Pt4Ni5 (C2/m)

The starting structure is a calculated one from the Alexandria database (agm003268388).

How was it computed?
Structure relaxed by PBEsol in the program VASP. Also run on that structure: r2SCAN (VASP) and v2-sregTM (VASP).

Computing times, on virtual CPUs of a shared Intel Xeon server
Method | k-points | One run
PBEsol (VASP) | 10×10×4 | 76 s on 16 CPUs
r2SCAN (VASP) | 10×10×4 | 8.8 min on 16 CPUs
v2-sregTM (VASP) | 10×10×4 | 5.4 min on 16 CPUs
One run is the wall time to compute the 9-atom cell from scratch, at fixed geometry with those k-points, plus any analysis of its bands, orbitals and charges, which differs between methods.

v2-sregTM is a simplified and regularised form of Tao and Mo's meta-GGA. The density of states is a broadened average over interpolated bands, and can be 20% or more from the value at the Fermi level itself. The spins were started parallel.

What does the calculation predict?
Formation energy (eV/atom): PBEsol gives −0.062
Spin moment per atom (μB): PBEsol gives 0.51, r2SCAN gives 0.63, v2-sregTM gives 0.57
Volume per atom (Å³): PBEsol gives 12.62
Density of states within 0.4 eV of E_F (states/eV per atom): PBEsol gives 1.50, r2SCAN gives 1.07, v2-sregTM gives 1.23

It has no band gap in PBEsol, and the states at the Fermi level are mainly Ni d and Pt d.

Where are the atoms?
{"space_group": "C2/m (No. 12)", "abc_angstrom": [8.286, 3.673, 7.879], "angles": [90, 108.68, 90], "sites": [["Ni", "2a", 0, 0, 0], ["Ni", "4i", 0.0014, 0, 0.3308], ["Ni", "4i", 0.6672, 0, 0.2207], ["Pt", "4i", 0.3331, 0, 0.4426], ["Pt", "4i", 0.3423, 0, 0.1115]]}